Relaxed structures: HfSSe

In strained HfSSe, one Hf atom in 8 (next to 4 S and 2 Se) was replaced by V, Zr or Nb. All runs used one cell of 24 atoms, in which the atoms and the lattice normal to the strained plane relaxed.

HfSSe (P2/m), under -3% of biaxial strain in the (100) plane ({0001} on the underlying hexagonal axes), relaxed in PBE+D3(BJ) (VASP):
{"group": "P2/m", "cell": {"a": 6.019, "b": 3.548, "c": 6.13, "beta": 91.14}, "sites": [["Hf", "1a", 0, 0, 0], ["Hf", "1f", 0, 0.5, 0.5], ["S", "2m", 0.2442, 0, 0.6715], ["Se", "2n", 0.277, 0.5, 0.1719]]}

Zr substituting for Hf (next to 4 S and 2 Se) in HfSSe (P2/m), under -3% of biaxial strain in the (100) plane ({0001} on the underlying hexagonal axes), 1 in 8, relaxed in PBE+D3(BJ) (VASP):
{"group": "C2/m", "cell": {"a": 12.034, "b": 14.191, "c": 8.501, "beta": 133.87}, "sites": [["Hf", "2d", 0, 0.5, 0.5], ["Hf", "4h", 0, 0.2502, 0.5], ["Hf", "8j", 0.25, 0.3749, 0.9997], ["S", "8j", 0.0363, 0.1262, 0.327], ["S", "8j", 0.0365, 0.3751, 0.3285], ["Se", "4i", 0.1958, 0.5, 0.1695], ["Se", "4i", 0.1973, 0, 0.172], ["Se", "8j", 0.1974, 0.2502, 0.1722], ["Zr", "2c", 0, 0, 0.5]]}

Nb substituting for Hf (next to 4 S and 2 Se) in HfSSe (P2/m), under -3% of biaxial strain in the (100) plane ({0001} on the underlying hexagonal axes), 1 in 8, spin-polarized, relaxed in PBE+D3(BJ) (VASP):
{"group": "C2/m", "cell": {"a": 11.99, "b": 14.191, "c": 8.472, "beta": 133.67}, "sites": [["Hf", "2d", 0, 0.5, 0.5], ["Hf", "4h", 0, 0.2494, 0.5], ["Hf", "8j", 0.249, 0.1246, 0.9977], ["Nb", "2c", 0, 0, 0.5], ["S", "8j", 0.0356, 0.3747, 0.3264], ["S", "8j", 0.038, 0.1221, 0.3322], ["Se", "4i", 0.1966, 0, 0.1716], ["Se", "4i", 0.2017, 0.5, 0.1812], ["Se", "8j", 0.1969, 0.2498, 0.1726]]}
